Crystal record: RbV3NbO9 (Pmn21)

The starting structure is that of KTi3NbO9 (Pmn21), with Ti replaced by V, and K replaced by Rb.

VASP relaxed the atoms and the lattice in PBE+U, with PBE PAW potentials (O, V_pv, Rb_sv, Nb_pv), a 520 eV cutoff, Gaussian smearing of 0.05 eV, U = 3.25 eV on V d and 6×4×2 k-points along the computed cell's own vectors. r2SCAN was run once at that geometry, with no U, from the same starting spins. The spins are collinear and spin–orbit coupling is left out, so no moment has an orbital part. An atom's moment is the part within a sphere round it, so the atoms' moments needn't add up to the cell's. In a test, such moments on V to Ni lay typically 0.2 to 0.4 μB from measured ordered moments. In a test, a search of spin orders like the one below ended with antiparallel spins for three in four known antiferromagnets, and with parallel ones for seven in eight ferromagnets.

Computing times, on virtual CPUs of a shared Intel Xeon server
Method | k-points | Work | Runs | Total CPU time
PBE+U (VASP) | 6×4×2 | 1 cell of 28 atoms, relaxed | 4 | 6.3 h
r2SCAN (VASP) | 6×4×2 | 1 cell of 28 atoms, fixed geometry | 1 | 2.4 h
A total includes any relaxation, mostly from another method's geometry, and further runs for band edges, spin states, other properties or references, whose cells and meshes can differ.

The PBE+U formation energy is against the pure elements, each relaxed by the same method but with no U on V. It includes the fitted corrections of Wang et al. (2021) that the Materials Project uses: −0.687 eV for each O and −1.700 eV for each V. In a test on known compounds, such values lay typically 0.05 eV per atom from measured enthalpies, and over 0.18 in one case of ten. It doesn't show whether the crystal is stable against other compounds.

The crystal is orthorhombic, Pmn21 (No. 31), with a = 3.886 Å, b = 6.367 Å, c = 15.136 Å. These and the sites are of the conventional cell, and the computed one has 28 atoms.

Element | Site | Position | Spin moment in PBE+U (μB) | Spin moment in r2SCAN (μB)
O | 2a | 0, 0.6489, 0.9949 | −0.01 | 0.00
O | 2a | 0, 0.6371, 0.5094 | 0.00 | 0.01
O | 2a | 0, 0.8349, 0.2487 | −0.01 | −0.02
O | 2a | 0, 0.0637, 0.4158 | −0.07 | −0.09
O | 2a | 0, 0.0695, 0.0876 | −0.10 | −0.12
O | 2a | 0, 0.4574, 0.3520 | −0.01 | −0.01
O | 2a | 0, 0.4738, 0.1488 | −0.08 | −0.10
O | 2a | 0, 0.2366, 0.9048 | 0.00 | 0.00
O | 2a | 0, 0.2310, 0.5958 | −0.03 | −0.02
V | 2a | 0, 0.3019, 0.4699 | 1.05 | 1.04
V | 2a | 0, 0.3076, 0.0371 | 1.05 | 1.00
V | 2a | 0, 0.7421, 0.1223 | 1.08 | 1.09
Rb | 2a | 0, 0.7860, 0.7461 | 0.00 | 0.00
Nb | 2a | 0, 0.7486, 0.3667 | 0.05 | 0.08

Net spin moment of the 28-atom cell: PBE+U gives 6.00 μB, r2SCAN gives 6.00 μB
Formation energy: PBE+U gives −2.620 eV/atom
Volume: PBE+U gives 13.38 Å³ per atom

In PBE+U the state given has parallel spins, and a gap at the computed k-points. Its spins started with sizes of 3 μB on V and 0.6 μB on Nb. The crystal was first relaxed from a start with parallel spins, and two other patterns of signs were then tried at that geometry. The first state is the one given. The nearest other had antiparallel spins that cancel, and lay within 1 meV per atom of V of it, above or below. So small a difference leaves the true order open. The relaxation kept the symmetry of the atoms and their starting spins. Any distortions of under 0.02 Å were then averaged out.